Relaxed structures: NbOS

Biaxial strain was applied to a sheet of NbOS in its plane. Positive strain is tensile. Only the atoms relaxed in the strained cells.

A sheet of NbOS, -2.4% biaxial strain in its plane, relaxed in PBEsol (VASP):
3
Lattice="3.0452 0 0 -1.5226 2.6373 0 0 0 15.7504" pbc="T T F"
O 0 1.758 6.461
Nb 0 0 7.539
S 0 1.758 9.219

A sheet of NbOS, -1.2% biaxial strain in its plane, relaxed in PBEsol (VASP):
3
Lattice="3.0827 0 0 -1.5413 2.6697 0 0 0 15.7504" pbc="T T F"
O 0 1.78 6.475
Nb 0 0 7.537
S 0 1.78 9.207

A sheet of NbOS, +1.2% biaxial strain in its plane, relaxed in PBEsol (VASP):
3
Lattice="3.1576 0 0 -1.5788 2.7345 0 0 0 15.7504" pbc="T T F"
O 0 1.823 6.502
Nb 0 0 7.531
S 0 1.823 9.185

A sheet of NbOS, +2.4% biaxial strain in its plane, relaxed in PBEsol (VASP):
3
Lattice="3.195 0 0 -1.5975 2.767 0 0 0 15.7504" pbc="T T F"
O 0 1.845 6.515
Nb 0 0 7.528
S 0 1.845 9.175
